Computed properties of Ag9InGaBi (P3m1)

This crystal was built from Ag9InSnBi (P3m1; itself made from Ag3In by substitution) by replacing Sn by Ga.

The geometry is from PBE (420 eV cutoff) under symmetry constraints. Values from the machine-learned potential PET-OMAD-S follow a separate relaxation.

Computing times, on virtual CPUs of a shared Intel Xeon (Granite Rapids) server
Method | k-points | One run
PBE | 6×6×4 | 3.4 min on 1 CPU
PET-OMAD-S | n/a | under 1 s on 1 CPU
One run is the wall time to compute the 12-atom cell from scratch, at fixed geometry with those k-points, plus any analysis of its bands, orbitals and charges, which differs between methods.

The density of states is a broadened average over interpolated bands, and can be 20% or more from the value at the Fermi level itself.

Method | Formation energy (eV/atom) | Volume per atom (Å³) | Bulk modulus (GPa) | Density of states within 0.4 eV of E_F (states/eV per atom)
PBE | 0.022 | 19.31 | n/a | 0.33
PET-OMAD-S | 0.010 | 17.99 | 92 | n/a

It has no band gap in PBE.

At 0 K, PET-OMAD-S finds no imaginary vibration in a supercell of 48 atoms. In PBE it is unstable against its elements.

The crystal is trigonal (P3m1). Its primitive cell in extended XYZ format, in Å:
12
Lattice="3.0124 -5.2176 0 3.0124 5.2176 0 0 0 7.371" pbc="T T T"
Ag 3.012 -0.054 0.1
Ag 1.524 -0.88 4.862
Ag 1.553 -2.582 0.1
Ag 3.012 -3.458 4.862
Ag 4.547 0.853 2.406
Ag 4.501 -0.88 4.862
Ag 3.012 3.511 2.406
Ag 4.472 -2.582 0.1
Ag 1.478 0.853 2.406
In 0 0 7.294
Ga 3.012 -1.739 2.513
Bi 3.012 1.739 4.943